Relaxed structures: WSi2

In WSi2, every Si atom was replaced by C, Sn or Pb. Each began in the structure of WSi2, and the atoms and the lattice relaxed within its symmetry.

WC2 (P6422), unstable to distortion according to a learned potential, relaxed in PBE (GPAW):
{"group": "P6_422", "cell": {"a": 4.114, "c": 5.484}, "sites": [["C", "6j", 0.1571, 0.3142, 0.5], ["W", "3d", 0, 0.5, "5/6"]]}

WSn2 (P6422), relaxed in PBEsol (VASP):
{"group": "P6_422", "cell": {"a": 5.17, "c": 7.441}, "sites": [["Sn", "6j", 0.1691, 0.3381, 0.5], ["W", "3d", 0, 0.5, "5/6"]]}

WPb2 (P6422), relaxed in PBE (GPAW):
{"group": "P6_422", "cell": {"a": 5.552, "c": 7.617}, "sites": [["Pb", "6j", 0.1721, 0.3442, 0.5], ["W", "3d", 0, 0.5, "5/6"]]}
